Relaxed structures: BaSnO3

Hydrostatic pressure was applied to BaSnO3. The atoms and the lattice relaxed at each pressure.

BaSnO3 (Pm-3m), relaxed in PBE+D3(BJ)+SOC (SIESTA):
{"group": "Pm-3m", "cell": {"a": 4.182}, "sites": [["Ba", "1b", 0.5, 0.5, 0.5], ["O", "3d", 0, 0, 0.5], ["Sn", "1a", 0, 0, 0]]}

BaSnO3 (Pm-3m), at 5 GPa, relaxed in PBEsol (Quantum ESPRESSO):
{"group": "Pm-3m", "cell": {"a": 4.086}, "sites": [["Ba", "1b", 0.5, 0.5, 0.5], ["O", "3d", 0, 0, 0.5], ["Sn", "1a", 0, 0, 0]]}

BaSnO3 (Pm-3m), at 5 GPa, relaxed in PBE (VASP):
{"group": "Pm-3m", "cell": {"a": 4.131}, "sites": [["Ba", "1b", 0.5, 0.5, 0.5], ["O", "3d", 0, 0, 0.5], ["Sn", "1a", 0, 0, 0]]}

BaSnO3 (Pm-3m), at 5 GPa, relaxed in r2SCAN+D3(BJ) (VASP):
{"group": "Pm-3m", "cell": {"a": 4.081}, "sites": [["Ba", "1b", 0.5, 0.5, 0.5], ["O", "3d", 0, 0, 0.5], ["Sn", "1a", 0, 0, 0]]}

BaSnO3 (Pm-3m), at 5 GPa, relaxed in PBE+D3(BJ)+SOC (SIESTA):
{"group": "Pm-3m", "cell": {"a": 4.135}, "sites": [["Ba", "1b", 0.5, 0.5, 0.5], ["O", "3d", 0, 0, 0.5], ["Sn", "1a", 0, 0, 0]]}

BaSnO3 (Pm-3m), at 10 GPa, relaxed in PBEsol (Quantum ESPRESSO):
{"group": "Pm-3m", "cell": {"a": 4.05}, "sites": [["Ba", "1b", 0.5, 0.5, 0.5], ["O", "3d", 0, 0, 0.5], ["Sn", "1a", 0, 0, 0]]}

BaSnO3 (Pm-3m), at 10 GPa, relaxed in PBE (VASP):
{"group": "Pm-3m", "cell": {"a": 4.091}, "sites": [["Ba", "1b", 0.5, 0.5, 0.5], ["O", "3d", 0, 0, 0.5], ["Sn", "1a", 0, 0, 0]]}

BaSnO3 (Pm-3m), at 10 GPa, relaxed in r2SCAN+D3(BJ) (VASP):
{"group": "Pm-3m", "cell": {"a": 4.047}, "sites": [["Ba", "1b", 0.5, 0.5, 0.5], ["O", "3d", 0, 0, 0.5], ["Sn", "1a", 0, 0, 0]]}

BaSnO3 (Pm-3m), at 10 GPa, relaxed in PBE+D3(BJ)+SOC (SIESTA):
{"group": "Pm-3m", "cell": {"a": 4.094}, "sites": [["Ba", "1b", 0.5, 0.5, 0.5], ["O", "3d", 0, 0, 0.5], ["Sn", "1a", 0, 0, 0]]}

BaSnO3 (Pm-3m), at 20 GPa, relaxed in PBEsol (Quantum ESPRESSO):
{"group": "Pm-3m", "cell": {"a": 3.99}, "sites": [["Ba", "1b", 0.5, 0.5, 0.5], ["O", "3d", 0, 0, 0.5], ["Sn", "1a", 0, 0, 0]]}

BaSnO3 (Pm-3m), at 20 GPa, relaxed in PBE (VASP):
{"group": "Pm-3m", "cell": {"a": 4.026}, "sites": [["Ba", "1b", 0.5, 0.5, 0.5], ["O", "3d", 0, 0, 0.5], ["Sn", "1a", 0, 0, 0]]}

BaSnO3 (Pm-3m), at 20 GPa, relaxed in r2SCAN+D3(BJ) (VASP):
{"group": "Pm-3m", "cell": {"a": 3.99}, "sites": [["Ba", "1b", 0.5, 0.5, 0.5], ["O", "3d", 0, 0, 0.5], ["Sn", "1a", 0, 0, 0]]}

BaSnO3 (Pm-3m), at 20 GPa, relaxed in PBE+D3(BJ)+SOC (SIESTA):
{"group": "Pm-3m", "cell": {"a": 4.028}, "sites": [["Ba", "1b", 0.5, 0.5, 0.5], ["O", "3d", 0, 0, 0.5], ["Sn", "1a", 0, 0, 0]]}
